V5Ag7 (C2/m)

This crystal was modelled from V5Pd7 (C2/m) by replacing Pd by Ag.

Quantum ESPRESSO relaxed the cell in PBEsol, with GBRV 1.5 ultrasoft PBEsol pseudopotentials, cutoffs of 50 Ry for the orbitals and 400 Ry for the density, and Gaussian smearing of 0.1 eV. A copy was also relaxed with the machine-learned potential PET-OMat-S.

Computing times, on virtual CPUs of a shared Intel Xeon server
Method | k-points | One run
PBEsol (Quantum ESPRESSO) | 9×9×3 | 39 min on 16 CPUs
PET-OMat-S | n/a | under 1 s on 1 CPU
One run is the wall time to compute the 12-atom cell from scratch, at fixed geometry with those k-points, plus any analysis of its bands, orbitals and charges, which differs between methods.

The cell's proportions changed by 82% as it relaxed. The density of states is a broadened average over interpolated bands, and can be 20% or more from the value at the Fermi level itself. The spins were started parallel, and another order may lie lower.

The crystal is monoclinic (C2/m). Its primitive cell in fractional coordinates:
a, b, c = 5.063, 5.063, 14.784 Å; α, β, γ = 114.34°, 114.34°, 32.77°
V 0 0 0
V 0.9694 0.9694 0.7206
V 0.0306 0.0306 0.2794
V 0.3301 0.3301 0.5815
V 0.6699 0.6699 0.4185
Ag 0 0 0.5
Ag 0.3366 0.3366 0.3338
Ag 0.6634 0.6634 0.6662
Ag 0.3406 0.3406 0.0912
Ag 0.6594 0.6594 0.9088
Ag 0.339 0.339 0.8327
Ag 0.661 0.661 0.1673

At 0 K, PET-OMat-S finds no imaginary vibration in a supercell of 48 atoms. In PBEsol it is unstable against its elements.

Property | PBEsol | PET-OMat-S
Formation energy (eV/atom) | 0.351 | 0.351
Spin moment per atom (μB) | 0.17 | n/a
Volume per atom (Å³) | 15.44 | 16.31
Bulk modulus (GPa) | n/a | 97
Density of states within 0.4 eV of E_F (states/eV per atom) | 0.90 | n/a

It has no band gap in PBEsol, and the states at the Fermi level are mainly V d.